Computed properties of PdAu5In2 (Pbam)

The starting structure is a calculated one from the Alexandria database (agm003466578).

Method
Structure relaxed by r2SCAN in our DFT code. Also run on that structure: the hybrid HSE06 (our DFT code). Relaxed separately: PBEsol (our DFT code) and the machine-learned potential PET-MAD-S 1.6.

Computing times, on virtual CPUs of a shared Intel Xeon server
Method | k-points | One run
r2SCAN (our DFT code) | 6×3×8 | 3.3 min on 4 CPUs
r2SCAN (VASP) | 6×3×8 | not given
PBEsol (our DFT code) | 6×3×8 | 2.2 min on 2 CPUs
SCAN+rVV10 (VASP) | 6×3×8 | not given
r2SCAN+SOC (our DFT code) | 6×3×8 | 3.2 min on 6 CPUs
HSE06 (our DFT code) | 6×3×8 | 2.2 min on 16 CPUs
HSEsol (our DFT code) | 6×3×8 | 1.9 min on 16 CPUs
PET-MAD-S 1.6 | n/a | 1.2 s on 1 CPU
One run is the wall time to compute the 16-atom cell from scratch, at fixed geometry with those k-points, plus any analysis of its bands, orbitals and charges, which differs between methods.

HSE06 tends to make a metal's bands too wide and its moments too large, so a GGA is often nearer to measurement. The density of states is a broadened average over interpolated bands, and can be 20% or more from the value at the Fermi level itself.

Structure
The crystal is orthorhombic (Pbam). Its primitive cell in POSCAR format:
PdAu5In2
1.0
6.0102 0 0
0 11.6264 0
0 0 4.1116
Pd In Au
2 4 10
Direct
0 0 0
0.5 0.5 0
0.236 0.8807 0.5
0.764 0.1193 0.5
0.736 0.6193 0.5
0.264 0.3807 0.5
0 0.5 0
0.5 0 0
0.0055 0.2521 0
0.9945 0.7479 0
0.5055 0.2479 0
0.4945 0.7521 0
0.2512 0.6271 0.5
0.7488 0.3729 0.5
0.7512 0.8729 0.5
0.2488 0.1271 0.5

Properties
Property | Method and value
Formation energy (eV/atom) | r2SCAN gives −0.212, PBEsol gives −0.202, PET-MAD-S 1.6 gives −0.201
Bulk modulus (GPa) | PBEsol gives 148, PET-MAD-S 1.6 gives 107
Density of states within 0.4 eV of E_F (states/eV per atom) | r2SCAN gives 0.35, PBEsol gives 0.37, HSE06 gives 0.30

Stability
At 0 K, PBEsol finds no imaginary vibration at the zone centre.